NiSbP (P213)

The starting structure is that of PdSbAs (P213), with Pd replaced by Ni, and As replaced by P.

Method
VASP relaxed the atoms and the lattice in PBE, with PBE PAW potentials (P, Ni_pv, Sb), a 520 eV cutoff, Gaussian smearing of 0.1 eV and 5×5×5 k-points along the computed cell's own vectors. The spins are collinear and spin–orbit coupling is left out, so no moment has an orbital part. An atom's moment is the part within a sphere round it, so the atoms' moments needn't add up to the cell's.

Computing times, on virtual CPUs of a shared Intel Xeon server
Method | k-points | Work | Runs | Total CPU time
PBE (VASP) | 5×5×5 | 1 cell of 12 atoms, relaxed | 6 | 3.8 h
A total includes any relaxation, mostly from another method's geometry, and further runs for band edges, spin states, other properties or references, whose cells and meshes can differ.

The PBE formation energy is against the pure elements, each relaxed by the same method, and has no fitted corrections. In a test on known compounds, such values lay typically 0.05 eV per atom from measured enthalpies, and over 0.18 in one case of ten. It doesn't show whether the crystal is stable against other compounds.

Structure
The crystal is cubic, P213 (No. 198), with a = 5.879 Å. These and the sites are of the conventional cell, and the computed one has 12 atoms.

Element | Site | Position | Spin moment in PBE (μB)
P | 4a | 0.1265, 0.8735, 0.3735 | 0.00
Ni | 4a | 0.0231, 0.0231, 0.0231 | 0.00
Sb | 4a | 0.3746, 0.3746, 0.3746 | 0.00

Results
Net spin moment of the 12-atom cell: PBE gives 0.00 μB
Formation energy: PBE gives −0.237 eV/atom
Volume: PBE gives 16.93 Å³ per atom

In PBE the state given has no atom with a moment of 0.1 μB or more, and no gap or one of under 0.1 eV. Its spins started with sizes of 1.5 μB on Ni. The crystal was first relaxed from a start with parallel spins, and two other patterns of signs were then tried at that geometry. Both ended with much the same moments as the first. An order that wasn't tried may lie lower. The relaxation kept the symmetry of the atoms and their starting spins. Any distortions of under 0.02 Å were then averaged out.